Trigonal Ta2W2O11 from first principles

This crystal was derived from V2Mo2O11 (R-3m; itself made from Ta2Mo2O11 by substitution) by replacing V by Ta, then replacing Mo by W.

How was it computed?
PBE+D3(BJ): plane-wave DFT (our DFT code), gave the structure
MACE-MPA-0+D3(BJ): machine-learned potential, relaxed for itself
r2SCAN: meta-GGA DFT (VASP), at the PBE+D3(BJ) geometry

Computing times, on virtual CPUs of a shared Intel Xeon (Granite Rapids) server
Method | k-points | One run
PBE+D3(BJ) (our DFT code) | 6×6×6 | 99 s on 1 CPU
r2SCAN (VASP) | 6×6×6 | not given
MACE-MPA-0+D3(BJ) | n/a | under 1 s on 1 CPU
One run is the wall time to compute the 15-atom cell from scratch, at fixed geometry with those k-points, plus any analysis of its bands, orbitals and charges, which differs between methods.

Spin-orbit coupling is left out of the properties listed below, though the crystal holds W.

Where are the atoms?
data_Ta2W2O11
_symmetry_space_group_name_H-M 'R-3m'
_symmetry_Int_Tables_number 166
_cell_length_a 5.68
_cell_length_b 5.68
_cell_length_c 25.481
_cell_angle_alpha 90
_cell_angle_beta 90
_cell_angle_gamma 120
loop_
_atom_site_label
_atom_site_fract_x
_atom_site_fract_y
_atom_site_fract_z
O1 0.1722 0.3443 0.0899
O2 0 0 0.1821
O3 0 0.5 0
Ta1 0 0 0.3724
W1 0 0 0.1141

Ta has 6 O at 1.92 to 2.05 Å; W has 4 O at 1.73 to 1.80 Å.

What does the calculation predict?
Property | Method and value
Band gap (eV) | PBE+D3(BJ) gives 2.89, r2SCAN gives 3.27
Formation energy (eV/atom) | PBE+D3(BJ) gives −2.455
Volume per atom (Å³) | PBE+D3(BJ) gives 15.82, MACE-MPA-0+D3(BJ) gives 16.36
Bulk modulus (GPa) | PBE+D3(BJ) gives 52
Harmonic-mean electron mass (m_e) | PBE+D3(BJ) gives 0.703
Shear modulus (GPa) | PBE+D3(BJ) gives 26

In PBE+D3(BJ) the valence edge is mainly O p; the conduction edge is mainly Ta d and W d.

What is known of its stability?
At 0 K, PBE+D3(BJ) finds no imaginary vibration at the zone centre, though MACE-MPA-0+D3(BJ) finds it unstable against strain.